Relaxed structures: Li3AlGa2S6

Sheets with different numbers of layers were taken from layered Li3AlGa2S6, stacked as in the bulk. Each sheet stands free in vacuum, and its atoms and in-plane lattice relaxed.

A sheet of Li3AlGa2S6 (C2), 1 layer, relaxed in PBE+D3(BJ):
12
Lattice="5.4579 0 0 -2.7289 8.186 0 0 0 15.6119" pbc="T T F"
S 4.094 1.364 6.469
S 1.386 4.112 6.495
S -1.386 6.803 6.495
Li 0 0.012 7.806
Ga 0 2.737 7.806
Li 2.729 2.716 7.806
Li 0 5.457 7.806
Al 2.729 5.457 7.806
Ga 0 8.177 7.806
S 1.365 1.365 9.143
S 4.072 4.112 9.117
S 1.386 6.803 9.117

A sheet of Li3AlGa2S6 (C2), 2 layers, relaxed in PBE+D3(BJ):
24
Lattice="5.4778 0 0 -2.7389 8.2162 0 0 0 20.5093" pbc="T T F"
S 4.109 1.371 6.418
S 1.39 4.132 6.447
S -1.391 6.829 6.448
Ga 0 2.75 7.746
Al 2.738 5.48 7.749
Ga 0.001 8.211 7.746
Li 0 0.015 7.758
Li 2.739 2.729 7.753
Li -0.001 5.48 7.762
S 4.087 4.126 9.044
S 1.39 6.833 9.045
S 1.371 1.373 9.068
S -1.368 6.848 11.441
S 4.129 1.388 11.464
S 1.348 4.096 11.465
Li 2.738 2.742 12.747
Ga 2.74 0.011 12.763
Al -0.001 2.742 12.76
Li 0 5.493 12.756
Ga 2.739 5.472 12.764
Li 2.739 8.207 12.751
S 1.348 1.392 14.061
S -1.349 4.09 14.062
S 1.371 6.85 14.092

A sheet of Li3AlGa2S6 (C2), 3 layers, relaxed in PBE+D3(BJ):
36
Lattice="5.4872 0 0 -2.7436 8.2305 0 0 0 25.4068" pbc="T T F"
S 4.117 1.376 6.403
S 1.393 4.142 6.432
S -1.394 6.845 6.434
Li 0 0.018 7.742
Li 2.745 2.737 7.734
Ga 0 2.758 7.727
Li -0.001 5.492 7.742
Al 2.743 5.493 7.731
Ga 0.001 8.227 7.728
S 1.374 1.379 9.046
S 4.093 4.136 9.021
S 1.392 6.847 9.023
S 4.135 1.397 11.414
S 1.349 4.104 11.417
S -1.369 6.862 11.388
Ga 2.745 0.014 12.703
Al -0.002 2.749 12.703
Li 2.742 2.749 12.703
Li 0.001 5.505 12.71
Ga 2.745 5.484 12.704
Li 2.744 8.224 12.697
S 1.349 1.394 13.99
S -1.352 4.102 13.993
S 1.375 6.867 14.019
S 4.093 1.362 16.386
S 1.374 4.119 16.361
S -1.352 6.882 16.384
Li -0.001 0.006 17.665
Al 2.743 0.006 17.676
Ga 0 2.741 17.679
Li 2.745 2.761 17.673
Li 0 5.48 17.665
Ga 2.745 5.501 17.679
S 1.393 1.356 18.975
S -1.37 4.123 19.004
S 1.349 6.884 18.973
